Relaxed structures: In2B3Sb5

In In2B3Sb5 at 0.5 GPa, every Sb atom was replaced by P or As. Each began in the structure of In2B3Sb5, and the atoms and the lattice relaxed at 0.5 GPa within its symmetry.

In2B3Sb5 (Fmm2), at 0.5 GPa, relaxed in LDA (CP2K):
{"group": "Fmm2", "cell": {"a": 6.029, "b": 20.319, "c": 7.426}, "sites": [["B", "4a", 0, 0, 0.8765], ["B", "8c", 0, 0.1859, 0.7855], ["In", "8c", 0, 0.137, 0.299], ["Sb", "4a", 0, 0, 0.1666], ["Sb", "8c", 0, 0.0852, 0.6901], ["Sb", "8c", 0, 0.245, 0.0371]]}

In2B3P5 (Fmm2), at 0.5 GPa, relaxed in LDA (CP2K):
{"group": "Fmm2", "cell": {"a": 6.498, "b": 17.773, "c": 6.201}, "sites": [["B", "4a", 0, 0, 0.1867], ["B", "8c", 0, 0.1972, 0.2044], ["In", "8c", 0, 0.1133, 0.6968], ["P", "4a", 0, 0, 0.8987], ["P", "8c", 0, 0.0973, 0.311], ["P", "8c", 0, 0.2244, 0.9119]]}

In2B3As5 (Fmm2), at 0.5 GPa, relaxed in rev-vdW-DF2 (VASP):
{"group": "Fmm2", "cell": {"a": 5.857, "b": 18.842, "c": 6.945}, "sites": [["As", "4a", 0, 0, 0.1551], ["As", "8c", 0, 0.0861, 0.6972], ["As", "8c", 0, 0.2467, 0.0344], ["B", "4a", 0, 0, 0.8753], ["B", "8c", 0, 0.1861, 0.7892], ["In", "8c", 0, 0.1336, 0.2973]]}

In2B3As5 (Fmm2), at 0.5 GPa, relaxed in LDA (CP2K):
{"group": "Fmm2", "cell": {"a": 5.687, "b": 18.553, "c": 6.827}, "sites": [["As", "4a", 0, 0, 0.1526], ["As", "8c", 0, 0.0862, 0.6959], ["As", "8c", 0, 0.2463, 0.0368], ["B", "4a", 0, 0, 0.872], ["B", "8c", 0, 0.1864, 0.789], ["In", "8c", 0, 0.1333, 0.2993]]}
